Relaxed structures: Sb2Se2Te

In Sb2Se2Te, one Sb atom in 26 was replaced by Al, Ga or Pt. All runs used one cell of 65 atoms, in which the atoms and the lattice relaxed.

Sb2Se2Te (R-3m), relaxed in r2SCAN+D3(BJ) (our DFT code):
{"group": "R-3m", "cell": {"a": 4.112, "c": 29.651}, "sites": [["Sb", "6c", 0, 0, 0.4028], ["Se", "6c", 0, 0, 0.2136], ["Te", "3a", 0, 0, 0]]}

Sb2Se2Te (R-3m), relaxed in rVV10 (our DFT code):
{"group": "R-3m", "cell": {"a": 4.219, "c": 29.394}, "sites": [["Sb", "6c", 0, 0, 0.4048], ["Se", "6c", 0, 0, 0.2103], ["Te", "3a", 0, 0, 0]]}

Sb2Se2Te (R-3m), relaxed in HSE06+D3(BJ) (VASP):
{"group": "R-3m", "cell": {"a": 4.042, "c": 28.384}, "sites": [["Sb", "6c", 0, 0, 0.4045], ["Se", "6c", 0, 0, 0.2096], ["Te", "3a", 0, 0, 0]]}

Al substituting for Sb in Sb2Se2Te (R-3m), 1 in 26, relaxed in r2SCAN+D3(BJ) (our DFT code):
{"group": "R3", "cell": {"a": 14.789, "c": 29.72}, "sites": [["Al", "3a", 0, 0, 0.7843], ["Sb", "3a", 0, 0, 0.9842], ["Sb", "9b", 0.0242, 0.4361, 0.6497], ["Sb", "9b", 0.0315, 0.4421, 0.4525], ["Sb", "9b", 0.0515, 0.874, 0.3162], ["Sb", "9b", 0.0527, 0.8716, 0.1213], ["Sb", "9b", 0.1016, 0.7427, 0.6496], ["Sb", "9b", 0.1056, 0.7411, 0.453], ["Sb", "9b", 0.1797, 0.0511, 0.4569], ["Sb", "9b", 0.1816, 0.0519, 0.6455], ["Se", "3a", 0, 0, 0.1712], ["Se", "3a", 0, 0, 0.5961], ["Se", "9b", 0.0231, 0.4373, 0.8383], ["Se", "9b", 0.0265, 0.4338, 0.2647], ["Se", "9b", 0.0469, 0.867, 0.9331], ["Se", "9b", 0.0544, 0.8747, 0.5054], ["Se", "9b", 0.101, 0.7445, 0.8374], ["Se", "9b", 0.1043, 0.7413, 0.2647], ["Se", "9b", 0.1601, 0.0449, 0.8314], ["Se", "9b", 0.1794, 0.052, 0.2652], ["Te", "3a", 0, 0, 0.3825], ["Te", "9b", 0.0261, 0.4355, 0.051], ["Te", "9b", 0.0489, 0.8778, 0.7221], ["Te", "9b", 0.1012, 0.7418, 0.051], ["Te", "9b", 0.1798, 0.0507, 0.0517]]}

Al substituting for Sb in Sb2Se2Te (R-3m), 1 in 26, relaxed in rVV10 (our DFT code):
{"group": "R3", "cell": {"a": 15.161, "c": 29.423}, "sites": [["Al", "3a", 0, 0, 0.2119], ["Sb", "3a", 0, 0, 0.0185], ["Sb", "9b", 0.0247, 0.5896, 0.6856], ["Sb", "9b", 0.0301, 0.592, 0.8785], ["Sb", "9b", 0.051, 0.1794, 0.5419], ["Sb", "9b", 0.0514, 0.1813, 0.3557], ["Sb", "9b", 0.1035, 0.3588, 0.6864], ["Sb", "9b", 0.1075, 0.3635, 0.8785], ["Sb", "9b", 0.1782, 0.1268, 0.6861], ["Sb", "9b", 0.1807, 0.1282, 0.8763], ["Se", "3a", 0, 0, 0.4066], ["Se", "3a", 0, 0, 0.825], ["Se", "9b", 0.0243, 0.5894, 0.4924], ["Se", "9b", 0.0278, 0.5906, 0.0718], ["Se", "9b", 0.0451, 0.1604, 0.1652], ["Se", "9b", 0.0519, 0.1795, 0.7383], ["Se", "9b", 0.101, 0.3575, 0.0721], ["Se", "9b", 0.1019, 0.3573, 0.4918], ["Se", "9b", 0.1798, 0.1321, 0.0705], ["Se", "9b", 0.1802, 0.1269, 0.4917], ["Te", "3a", 0, 0, 0.6166], ["Te", "9b", 0.0259, 0.5911, 0.2819], ["Te", "9b", 0.0513, 0.1799, 0.9483], ["Te", "9b", 0.102, 0.3591, 0.2822], ["Te", "9b", 0.1701, 0.1219, 0.2785]]}

Al substituting for Sb in Sb2Se2Te (R-3m), 1 in 26, relaxed in HSE06+D3(BJ) (VASP):
{"group": "R3", "cell": {"a": 14.531, "c": 28.401}, "sites": [["Al", "3a", 0, 0, 0.2149], ["Sb", "3a", 0, 0, 0.0182], ["Sb", "9b", 0.0256, 0.5901, 0.6857], ["Sb", "9b", 0.029, 0.5913, 0.8782], ["Sb", "9b", 0.0508, 0.1795, 0.5428], ["Sb", "9b", 0.0509, 0.1802, 0.3546], ["Sb", "9b", 0.1032, 0.3588, 0.6861], ["Sb", "9b", 0.1068, 0.3628, 0.878], ["Sb", "9b", 0.1788, 0.1271, 0.6857], ["Sb", "9b", 0.1804, 0.1281, 0.8769], ["Se", "3a", 0, 0, 0.4072], ["Se", "3a", 0, 0, 0.8245], ["Se", "9b", 0.0251, 0.5901, 0.4914], ["Se", "9b", 0.027, 0.5896, 0.0722], ["Se", "9b", 0.0451, 0.1605, 0.165], ["Se", "9b", 0.0518, 0.1795, 0.7389], ["Se", "9b", 0.1011, 0.3582, 0.4912], ["Se", "9b", 0.1017, 0.3571, 0.0727], ["Se", "9b", 0.1797, 0.131, 0.0714], ["Se", "9b", 0.1805, 0.1281, 0.4911], ["Te", "3a", 0, 0, 0.6155], ["Te", "9b", 0.0262, 0.5904, 0.2816], ["Te", "9b", 0.0516, 0.1799, 0.9483], ["Te", "9b", 0.1018, 0.3588, 0.2821], ["Te", "9b", 0.1715, 0.1234, 0.2795]]}

Ga substituting for Sb in Sb2Se2Te (R-3m), 1 in 26, relaxed in r2SCAN+D3(BJ) (our DFT code):
{"group": "R3", "cell": {"a": 14.824, "c": 29.841}, "sites": [["Ga", "3a", 0, 0, 0.8239], ["Sb", "3a", 0, 0, 0.976], ["Sb", "9b", 0.0218, 0.4382, 0.4499], ["Sb", "9b", 0.028, 0.4364, 0.646], ["Sb", "9b", 0.0516, 0.8714, 0.1218], ["Sb", "9b", 0.0529, 0.8737, 0.3163], ["Sb", "9b", 0.0989, 0.7492, 0.6548], ["Sb", "9b", 0.1022, 0.7407, 0.4491], ["Sb", "9b", 0.1788, 0.0494, 0.4555], ["Sb", "9b", 0.1813, 0.0527, 0.6453], ["Se", "3a", 0, 0, 0.1716], ["Se", "3a", 0, 0, 0.5957], ["Se", "9b", 0.0234, 0.4348, 0.837], ["Se", "9b", 0.0281, 0.4372, 0.2649], ["Se", "9b", 0.0526, 0.8717, 0.5032], ["Se", "9b", 0.056, 0.8771, 0.9311], ["Se", "9b", 0.1035, 0.7413, 0.2658], ["Se", "9b", 0.1043, 0.7439, 0.836], ["Se", "9b", 0.1768, 0.053, 0.8363], ["Se", "9b", 0.1811, 0.0522, 0.2652], ["Te", "3a", 0, 0, 0.3827], ["Te", "9b", 0.0252, 0.4361, 0.0508], ["Te", "9b", 0.0505, 0.8758, 0.718], ["Te", "9b", 0.1035, 0.7446, 0.0508], ["Te", "9b", 0.1787, 0.0513, 0.0523]]}

Ga substituting for Sb in Sb2Se2Te (R-3m), 1 in 26, relaxed in rVV10 (our DFT code):
{"group": "R3", "cell": {"a": 15.189, "c": 29.532}, "sites": [["Ga", "3a", 0, 0, 0.1786], ["Sb", "3a", 0, 0, 0.0248], ["Sb", "9b", 0.0172, 0.5845, 0.6808], ["Sb", "9b", 0.0281, 0.5925, 0.8819], ["Sb", "9b", 0.0493, 0.1785, 0.5426], ["Sb", "9b", 0.0525, 0.1816, 0.3569], ["Sb", "9b", 0.1037, 0.3617, 0.6892], ["Sb", "9b", 0.105, 0.3565, 0.8814], ["Sb", "9b", 0.1791, 0.1267, 0.6863], ["Sb", "9b", 0.1806, 0.1288, 0.8757], ["Se", "3a", 0, 0, 0.4075], ["Se", "3a", 0, 0, 0.8246], ["Se", "9b", 0.0266, 0.5898, 0.4937], ["Se", "9b", 0.0272, 0.5908, 0.0712], ["Se", "9b", 0.052, 0.1759, 0.1606], ["Se", "9b", 0.0523, 0.1805, 0.7384], ["Se", "9b", 0.1008, 0.3576, 0.4928], ["Se", "9b", 0.1033, 0.3589, 0.0721], ["Se", "9b", 0.1796, 0.1264, 0.0714], ["Se", "9b", 0.181, 0.1287, 0.4932], ["Te", "3a", 0, 0, 0.6166], ["Te", "9b", 0.0256, 0.589, 0.2823], ["Te", "9b", 0.0517, 0.1793, 0.948], ["Te", "9b", 0.1026, 0.3585, 0.2824], ["Te", "9b", 0.1734, 0.1238, 0.2819]]}

Ga substituting for Sb in Sb2Se2Te (R-3m), 1 in 26, relaxed in HSE06+D3(BJ) (our DFT code):
{"group": "R3", "cell": {"a": 14.578, "c": 28.506}, "sites": [["Ga", "3a", 0, 0, 0.1884], ["Sb", "3a", 0, 0, 0.0244], ["Sb", "9b", 0.0191, 0.5853, 0.6816], ["Sb", "9b", 0.0275, 0.5922, 0.8808], ["Sb", "9b", 0.0498, 0.1788, 0.5433], ["Sb", "9b", 0.0518, 0.1806, 0.3554], ["Sb", "9b", 0.1037, 0.3613, 0.6878], ["Sb", "9b", 0.1047, 0.3569, 0.8813], ["Sb", "9b", 0.1792, 0.1271, 0.6863], ["Sb", "9b", 0.1807, 0.1283, 0.876], ["Se", "3a", 0, 0, 0.4077], ["Se", "3a", 0, 0, 0.8241], ["Se", "9b", 0.0265, 0.5903, 0.4926], ["Se", "9b", 0.027, 0.5903, 0.0718], ["Se", "9b", 0.0507, 0.1744, 0.161], ["Se", "9b", 0.052, 0.1803, 0.739], ["Se", "9b", 0.1006, 0.3584, 0.492], ["Se", "9b", 0.1035, 0.3587, 0.0723], ["Se", "9b", 0.18, 0.1282, 0.0721], ["Se", "9b", 0.1812, 0.1292, 0.4924], ["Te", "3a", 0, 0, 0.6158], ["Te", "9b", 0.0258, 0.5886, 0.282], ["Te", "9b", 0.0511, 0.1778, 0.9484], ["Te", "9b", 0.1024, 0.3588, 0.2825], ["Te", "9b", 0.1717, 0.1229, 0.2811]]}

Pt substituting for Sb in Sb2Se2Te (R-3m), 1 in 26, spin-polarized, relaxed in r2SCAN+D3(BJ) (our DFT code):
{"group": "R3", "cell": {"a": 14.791, "c": 29.546}, "sites": [["Pt", "3a", 0, 0, 0.7765], ["Sb", "3a", 0, 0, 0.9857], ["Sb", "9b", 0.0244, 0.4386, 0.6497], ["Sb", "9b", 0.0298, 0.4401, 0.4545], ["Sb", "9b", 0.0521, 0.8738, 0.3163], ["Sb", "9b", 0.0523, 0.8719, 0.1213], ["Sb", "9b", 0.1022, 0.7455, 0.6476], ["Sb", "9b", 0.1053, 0.7434, 0.4542], ["Sb", "9b", 0.1805, 0.0523, 0.4562], ["Sb", "9b", 0.1811, 0.0508, 0.6465], ["Se", "3a", 0, 0, 0.1716], ["Se", "3a", 0, 0, 0.597], ["Se", "9b", 0.023, 0.4341, 0.2637], ["Se", "9b", 0.0234, 0.4359, 0.8391], ["Se", "9b", 0.046, 0.866, 0.9326], ["Se", "9b", 0.0537, 0.8739, 0.5058], ["Se", "9b", 0.1011, 0.7448, 0.8383], ["Se", "9b", 0.1044, 0.7421, 0.2643], ["Se", "9b", 0.1572, 0.0437, 0.83], ["Se", "9b", 0.1796, 0.0519, 0.265], ["Te", "3a", 0, 0, 0.3833], ["Te", "9b", 0.0259, 0.435, 0.0511], ["Te", "9b", 0.0476, 0.8785, 0.7224], ["Te", "9b", 0.1009, 0.7419, 0.0514], ["Te", "9b", 0.18, 0.0514, 0.0518]]}

Pt substituting for Sb in Sb2Se2Te (R-3m), 1 in 26, spin-polarized, relaxed in rVV10 (our DFT code):
{"group": "R3", "cell": {"a": 15.174, "c": 29.27}, "sites": [["Pt", "3a", 0, 0, 0.5482], ["Sb", "3a", 0, 0, 0.7531], ["Sb", "9b", 0.0253, 0.4383, 0.416], ["Sb", "9b", 0.0292, 0.4397, 0.2267], ["Sb", "9b", 0.0522, 0.8723, 0.8927], ["Sb", "9b", 0.0523, 0.8732, 0.0837], ["Sb", "9b", 0.103, 0.7447, 0.4141], ["Sb", "9b", 0.1045, 0.744, 0.2254], ["Sb", "9b", 0.1805, 0.0523, 0.2268], ["Sb", "9b", 0.1808, 0.0509, 0.4143], ["Se", "3a", 0, 0, 0.3635], ["Se", "3a", 0, 0, 0.9444], ["Se", "9b", 0.0196, 0.433, 0.0289], ["Se", "9b", 0.0245, 0.435, 0.6117], ["Se", "9b", 0.0467, 0.8672, 0.6981], ["Se", "9b", 0.0531, 0.8731, 0.278], ["Se", "9b", 0.1012, 0.7435, 0.6109], ["Se", "9b", 0.1044, 0.7436, 0.0304], ["Se", "9b", 0.1568, 0.043, 0.6028], ["Se", "9b", 0.1794, 0.0517, 0.0311], ["Te", "3a", 0, 0, 0.1535], ["Te", "9b", 0.0255, 0.4344, 0.8205], ["Te", "9b", 0.0463, 0.8795, 0.4919], ["Te", "9b", 0.1007, 0.7419, 0.821], ["Te", "9b", 0.1805, 0.052, 0.8209]]}
